Tetragonal In2GaAsSb2 from first principles

The starting structure is that of InSb (F-43m), with 1/3 of the In replaced by Ga and 1/3 of the Sb replaced by As in one ordered arrangement.

How was it computed?
Structure relaxed by r2SCAN in our DFT code. Relaxed separately: the hybrid HSE06 (our DFT code) and PBEsol (our DFT code).

Computing times, on virtual CPUs of a shared Intel Xeon server
Method | k-points | One run
r2SCAN (our DFT code) | 6×6×2 | 2.5 min on 1 CPU
r2SCAN (VASP) | 6×6×2 | not given
PBEsol (our DFT code) | 6×6×2 | 1.7 min on 1 CPU
r2SCAN+SOC (our DFT code) | 6×6×2 | 3.2 min on 2 CPUs
HSE06 (our DFT code) | 4×4×1 | 2.1 min on 2 CPUs
HISS (our DFT code) | 4×4×1 | 2 min on 2 CPUs
One run is the wall time to compute the 12-atom cell from scratch, at fixed geometry with those k-points, plus any analysis of its bands, orbitals and charges, which differs between methods. Semilocal runs correct the energies, forces and stresses of HSE06 (our DFT code) and HISS (our DFT code) for a coarse k-mesh, and a single run's time leaves them out.

Spin-orbit coupling is left out of the properties listed below, though the crystal holds Sb. The hardness isn't simulated, but is estimated as 0.151 times the shear modulus, by Teter's empirical rule. In tests on known covalent crystals, that was typically within 20% of the measured hardness, and at times 50% off. It leaves out the hardening of real samples by alloying, dopants and other defects. The HSE06 k-mesh is coarse, which can put its gap about 0.1 eV off.

Where are the atoms?
Tetragonal, P-4m2 (No. 115), with a = 4.432 Å, c = 18.830 Å
Ga 2g (0, 1/2, 0.0800)
As 2e (0, 0, 0.3299)
In 2g (0, 1/2, 0.4093), 2g (1/2, 0, 0.2507)
Sb 2f (1/2, 1/2, 0.1592), 1a (0, 0, 0), 1c (1/2, 1/2, 1/2)

What is known of its stability?
At 0 K, r2SCAN finds no imaginary vibration at the zone centre.

What does the calculation predict?
Band gap (eV): r2SCAN gives 0.00, HSE06 gives 0.25, PBEsol gives 0.00
Formation energy (eV/atom): r2SCAN gives −0.267, HSE06 gives −0.260, PBEsol gives −0.110
Volume per atom (Å³): r2SCAN gives 30.82, HSE06 gives 30.63, PBEsol gives 30.41
Bulk modulus (GPa): PBEsol gives 49
Vickers hardness estimate (GPa): PBEsol gives 3.7
Shear modulus (GPa): PBEsol gives 24

It has no band gap in r2SCAN. The hybrid HISS in our DFT code disagrees on the band gap, giving 0.60 eV.